Relaxed structures: Pb4CdSTe4

One point defect at a time was put into Pb4CdSTe4: Cd-on-Pb antisite (site 1 of 4); Te-on-Pb antisite (site 2 of 4). The perfect cell has 30 atoms. Its lattice was held, and the atoms relaxed.

Pb4CdSTe4 (Cm), relaxed in r2SCAN (VASP):
{"group": "Cm", "cell": {"a": 7.758, "b": 4.479, "c": 18.418, "beta": 98.07}, "sites": [["Cd", "2a", 0.2024, 0.5, 0.1078], ["Pb", "2a", 0.1024, 0, 0.3077], ["Pb", "2a", 0.3031, 0, 0.9086], ["Pb", "2a", 0.3996, 0.5, 0.6951], ["Pb", "2a", 0.4939, 0, 0.4808], ["S", "2a", 0.2978, 0.5, 0.3941], ["Te", "2a", 0.0056, 0, 0.0168], ["Te", "2a", 0.1005, 0.5, 0.8022], ["Te", "2a", 0.1959, 0, 0.5883], ["Te", "2a", 0.399, 0, 0.1986]]}

Pb4CdSTe4 (Cm), relaxed in PBEsol (GPAW):
{"group": "Cm", "cell": {"a": 7.642, "b": 4.412, "c": 18.09, "beta": 98.09}, "sites": [["Cd", "2a", 0.2025, 0.5, 0.108], ["Pb", "2a", 0.1022, 0, 0.3078], ["Pb", "2a", 0.3032, 0, 0.909], ["Pb", "2a", 0.3997, 0.5, 0.6951], ["Pb", "2a", 0.4935, 0, 0.4801], ["S", "2a", 0.2979, 0.5, 0.3937], ["Te", "2a", 0.0059, 0, 0.0177], ["Te", "2a", 0.1005, 0.5, 0.8026], ["Te", "2a", 0.1958, 0, 0.5881], ["Te", "2a", 0.3989, 0, 0.1978]]}

A neutral Cd-on-Pb antisite (site 1 of 4) in Pb4CdSTe4 (Cm), 30-atom cell, relaxed in r2SCAN (VASP):
30
Lattice="0 7.7579 0 -6.7185 -3.8789 0 -2.2395 1.293 18.2357" pbc="T T T"
Pb -4.473 5.168 1.644
Pb -6.73 1.289 1.664
Pb -2.241 1.305 1.664
Te -6.714 -1.295 3.587
Te -4.478 2.586 3.586
Te -2.239 6.464 3.586
Pb -4.487 0.057 5.581
Pb -6.772 3.857 5.581
Pb -2.196 3.854 5.581
Te -6.719 1.292 7.501
Te -2.239 1.294 7.501
Te -4.479 5.172 7.551
Pb -6.641 -1.337 9.526
Pb -4.479 2.673 9.529
Pb -2.315 6.421 9.529
S -4.48 -0.213 11.127
S -6.534 3.986 11.127
S -2.431 3.989 11.13
Cd -4.48 5.173 12.613
Pb -6.715 1.293 12.663
Pb -2.238 1.29 12.663
Te -6.646 -1.335 14.516
Te -4.476 2.66 14.525
Te -2.303 6.425 14.525
Cd -4.479 0.026 16.25
Cd -6.741 3.866 16.25
Cd -2.213 3.864 16.251
Te -6.717 1.289 17.875
Te -2.235 1.294 17.875
Te -4.48 5.173 17.888

A neutral Cd-on-Pb antisite (site 1 of 4) in Pb4CdSTe4 (Cm), 30-atom cell, relaxed in PBEsol (GPAW):
30
Lattice="0 7.6417 0 -6.6179 -3.8209 0 -2.206 1.2736 17.9101" pbc="T T T"
Pb -6.631 1.267 1.608
Pb -2.207 1.288 1.608
Pb -4.405 5.091 1.603
Te -6.612 -1.277 3.531
Te -4.41 2.547 3.529
Te -2.205 6.367 3.529
Pb -4.42 0.029 5.473
Pb -6.647 3.814 5.473
Pb -2.189 3.811 5.481
Te -6.617 1.273 7.396
Te -2.205 1.273 7.396
Te -4.414 5.096 7.428
Pb -6.586 -1.292 9.364
Pb -4.409 2.585 9.365
Pb -2.237 6.347 9.365
S -4.413 -0.171 10.948
S -6.471 3.908 10.948
S -2.361 3.91 10.949
Pb -6.613 1.273 12.416
Pb -2.204 1.27 12.416
Cd -4.414 5.096 12.396
Te -6.531 -1.324 14.279
Te -4.41 2.644 14.282
Te -2.288 6.318 14.282
Cd -4.41 0.035 15.93
Cd -6.647 3.802 15.93
Cd -2.173 3.802 15.933
Te -6.615 1.271 17.548
Te -2.202 1.272 17.548
Te -4.413 5.095 17.564

A neutral Cd-on-Pb antisite (site 1 of 4) in Pb4CdSTe4 (Cm), 30-atom cell, relaxed in LDA (CP2K):
30
Lattice="0 7.573 0 -6.5584 -3.7865 0 -2.1861 1.2622 17.6913" pbc="T T T"
Pb -6.571 1.256 1.615
Pb -2.187 1.276 1.615
Pb -4.367 5.045 1.606
Te -6.55 -1.267 3.504
Te -4.37 2.524 3.5
Te -2.185 6.309 3.5
Pb -4.382 0.03 5.413
Pb -6.589 3.78 5.413
Pb -2.169 3.777 5.424
Te -6.556 1.261 7.305
Te -2.184 1.261 7.305
Te -4.374 5.05 7.33
Pb -6.529 -1.279 9.237
Pb -4.37 2.563 9.238
Pb -2.219 6.29 9.238
S -4.372 -0.153 10.786
S -6.426 3.863 10.786
S -2.326 3.867 10.788
Pb -6.554 1.262 12.235
Pb -2.184 1.258 12.235
Cd -4.375 5.05 12.237
Te -6.487 -1.303 14.081
Te -4.37 2.603 14.084
Te -2.253 6.269 14.084
Cd -4.37 0.034 15.74
Cd -6.587 3.768 15.74
Cd -2.153 3.767 15.744
Te -6.554 1.26 17.374
Te -2.182 1.26 17.374
Te -4.373 5.049 17.376

A neutral Te-on-Pb antisite (site 2 of 4) in Pb4CdSTe4 (Cm), 30-atom cell, relaxed in r2SCAN (VASP):
30
Lattice="0 7.7579 0 -6.7185 -3.8789 0 -2.2395 1.293 18.2357" pbc="T T T"
Pb -6.619 1.26 1.736
Pb -4.401 5.102 1.736
Pb -2.135 1.232 1.761
Te -6.579 -1.338 3.55
Te -4.295 2.48 3.579
Te -2.131 6.367 3.55
Pb -6.593 3.807 5.576
Pb -4.468 -0.061 5.675
Pb -2.181 3.9 5.675
Te -2.032 1.173 7.329
Te -6.6 1.295 7.516
Te -4.422 5.068 7.516
Pb -6.904 -1.33 9.475
Pb -2.3 6.644 9.475
Te -4.429 2.557 9.607
S -4.45 0.325 10.839
S -2.506 3.691 10.839
S -7.234 4.176 11.182
Pb -6.805 1.455 12.579
Pb -4.662 5.166 12.579
Pb -2.344 1.353 12.832
Te -6.737 -1.058 14.484
Te -4.873 2.813 14.488
Te -2.453 6.364 14.484
Cd -4.454 -0.165 16.376
Cd -2.084 3.939 16.376
Cd -6.648 3.838 16.494
Te -8.873 5.123 17.728
Te -6.553 1.207 17.928
Te -4.322 5.071 17.928

A neutral Te-on-Pb antisite (site 2 of 4) in Pb4CdSTe4 (Cm), 30-atom cell, relaxed in PBEsol (GPAW):
30
Lattice="0 7.6417 0 -6.6179 -3.8209 0 -2.206 1.2736 17.9101" pbc="T T T"
Pb -6.576 1.247 1.621
Pb -2.155 1.244 1.645
Pb -4.368 5.072 1.621
Te -6.498 -1.314 3.524
Te -2.111 6.285 3.524
Te -4.243 2.45 3.588
Pb -6.547 3.78 5.429
Pb -4.351 -0.035 5.495
Pb -2.145 3.786 5.495
Te -2.023 1.168 7.237
Te -6.434 1.314 7.498
Te -4.355 4.915 7.498
Pb -6.691 -1.305 9.323
Te -4.393 2.536 9.328
Pb -2.216 6.447 9.323
S -4.436 0.194 10.742
S -2.386 3.745 10.742
S -6.981 4.03 11.042
Pb -6.64 1.378 12.324
Pb -4.513 5.062 12.324
Pb -2.32 1.34 12.5
Te -6.69 -1.14 14.323
Te -4.665 2.694 14.347
Te -2.358 6.364 14.323
Cd -4.433 -0.045 15.981
Cd -6.697 3.867 15.957
Cd -2.177 3.861 15.981
Te -8.758 5.056 17.545
Te -6.509 1.214 17.617
Te -4.306 5.03 17.617

A neutral Te-on-Pb antisite (site 2 of 4) in Pb4CdSTe4 (Cm), 30-atom cell, relaxed in LDA (CP2K):
30
Lattice="0 7.573 0 -6.5584 -3.7865 0 -2.1861 1.2622 17.6913" pbc="T T T"
Pb -6.542 1.239 1.614
Pb -2.158 1.246 1.636
Pb -4.344 5.046 1.614
Te -6.442 -1.307 3.497
Te -4.221 2.437 3.549
Te -2.089 6.233 3.497
Pb -4.323 -0.011 5.408
Pb -2.151 3.749 5.408
Pb -6.515 3.761 5.378
Te -2.015 1.164 7.152
Te -6.396 1.285 7.392
Te -4.31 4.897 7.392
Pb -6.619 -1.294 9.21
Te -4.367 2.521 9.201
Pb -2.189 6.38 9.21
S -4.397 0.116 10.64
S -2.299 3.75 10.64
S -6.911 3.99 10.892
Pb -6.561 1.335 12.16
Pb -4.437 5.015 12.16
Pb -2.279 1.316 12.313
Te -6.635 -1.142 14.122
Te -2.329 6.316 14.122
Te -4.598 2.655 14.162
Cd -4.395 -0.024 15.769
Cd -6.633 3.829 15.755
Cd -2.177 3.818 15.769
Te -6.456 1.201 17.434
Te -8.67 5.006 17.377
Te -4.268 4.991 17.434
